Triclinic La4ScIn3O12 from first principles

La4ScIn3O12 was derived from LaInO3 (Pnma) by replacing 25% of the In by Sc in an ordered pattern.

Method
The geometry is from PBEsol (VASP, 520 eV cutoff) under symmetry constraints. Single-point runs followed with the hybrid HSE06 (VASP). Values from the machine-learned potential MACE-MPA-0+D3(BJ) follow a separate relaxation.

Computing times, on virtual CPUs of a shared server
Method | k-points | One run
PBEsol (VASP) | 4×3×4 | 3.8 min on 8 CPUs
HSE06 (VASP) | 2×2×2 | 8.6 min on 12 CPUs
MACE-MPA-0+D3(BJ) | n/a | under 1 s on 1 CPU
One run is the wall time to compute the 20-atom cell from scratch, at fixed geometry with those k-points, plus any analysis of its bands, orbitals and charges, which differs between methods.

Properties
Band gap (eV): PBEsol gives 3.45, HSE06 gives 5.06
Formation energy (eV/atom): PBEsol gives −2.874, MACE-MPA-0+D3(BJ) gives −3.025
Volume per atom (Å³): PBEsol gives 13.73, MACE-MPA-0+D3(BJ) gives 13.92
Bulk modulus (GPa): MACE-MPA-0+D3(BJ) gives 153
Harmonic-mean electron mass (m_e): PBEsol gives 0.531

In PBEsol the gap is nearly direct; the valence edge is mainly O p; the conduction edge is mainly In s, O p and O s.

Stability
At 0 K, MACE-MPA-0+D3(BJ) finds no imaginary vibration in a supercell of 80 atoms.

Structure
Triclinic, P-1 (No. 2), with a = 5.685 Å, b = 5.902 Å, c = 8.181 Å, α = 89.9°, β = 90.0°, γ = 90.0°
O 2i (0.389, 0.044, 0.245), 2i (0.117, 0.546, 0.250), 2i (0.797, 0.195, 0.056), 2i (0.695, 0.706, 0.059), 2i (0.305, 0.302, 0.563), 2i (0.805, 0.198, 0.436)
Sc 1d (1/2, 0, 0)
In 1c (0, 1/2, 0), 1g (0, 1/2, 1/2), 1f (1/2, 0, 1/2)
La 2i (0.014, 0.054, 0.753), 2i (0.518, 0.445, 0.248)

La has 8 O at 2.36 to 2.98 Å; Sc has 6 O at 2.09 to 2.11 Å; In has 6 O at 2.15 to 2.20 Å.